NbAg2 (Immm)

NbAg2 was built from NbPt2 (Immm) by replacing Pt by Ag.

Method
Our DFT code relaxed the cell in r2SCAN, with our DFT code's soft PAW datasets, plane waves to 500 eV, Gaussian smearing of 0.1 eV. That geometry also served for LDA+SOC (VASP). A copy was also relaxed with the hybrid HSE06 (our DFT code) and PBEsol (our DFT code).

Computing times, on virtual CPUs of a shared AMD EPYC server
Method | k-points | One run
r2SCAN (our DFT code) | 13×13×13 | 48 s on 1 CPU
r2SCAN (VASP) | 13×13×13 | not given
PBEsol (our DFT code) | 13×13×13 | 32 s on 1 CPU
LDA+SOC (VASP) | 13×13×13 | not given
revTPSS (VASP) | 13×13×13 | not given
HISS (our DFT code) | 11×11×11 | 46 s on 6 CPUs
HSE06 (our DFT code) | 11×11×11 | 36 s on 6 CPUs
PBEsol+DMFT (w2dynamics) | 14×14×14 | not given
One run is the wall time to compute the 3-atom cell from scratch, at fixed geometry with those k-points, plus any analysis of its bands, orbitals and charges, which differs between methods. DMFT's k-points and times are for primitive cells, which can have fewer atoms, and one run covers its bands and all the iterations of its loop.

The Fermi velocity is from interpolated bands, which at times puts it 10 to 20% too low. HSE06 tends to make a metal's bands too wide and its moments too large, so a GGA is often nearer to measurement. The density of states is a broadened average over interpolated bands, and can be 20% or more from the value at the Fermi level itself.

Structure
The crystal is orthorhombic (Immm). Its primitive cell in extended XYZ format, in Å:
3
Lattice="-2.7565 0 0 0 4.3771 0 1.3783 -2.1885 -4.275" pbc="T T T"
Nb 0 0 0
Ag -1.378 2.189 -1.424
Ag 0 0 -2.851

Properties
Property | r2SCAN | HSE06 | PBEsol | LDA+SOC
Formation energy (eV/atom) | 0.314 | 0.350 | 0.250 | n/a
Volume per atom (Å³) | 17.19 | 17.18 | 16.73 | n/a
Bulk modulus (GPa) | 146 | n/a | 158 | n/a
Density of states at E_F (states/eV per atom) | 0.45 | 0.29 | 0.55 | 0.60
Shear modulus (GPa) | 31 | n/a | 40 | n/a
Debye temperature from elasticity (K) | 232 | n/a | 259 | n/a
Highest phonon at Γ (cm⁻¹) | n/a | 173 | 181 | n/a
Mean Fermi velocity (10⁵ m/s) | 3.8 | 5.1 | 3.5 | 3.3

It has no band gap in r2SCAN, and the states at the Fermi level are mainly Nb d. It has none in HISS or HSE06 either. With 18×18×18 k-points in place of 13×13×13, r2SCAN gives a mean Fermi velocity of 4.5 × 10⁵ m/s. VdW-DF2 in the program VASP disagrees on the volume per atom, giving 19.18 Å³. Dynamical mean-field theory (PBEsol+DMFT in w2dynamics; U = 3 eV and J = 0.48 eV on Nb d) describes the paramagnet at 600 K. Such results depend on U and J. The paramagnet is a Fermi liquid. It has a mass enhancement of 1.2 and no large unscreened d moment.

Stability
At 0 K, PBEsol finds no imaginary vibration at the zone centre, though vdW-DF2 in the program VASP finds almost no stiffness against one strain. In r2SCAN it is unstable against its elements.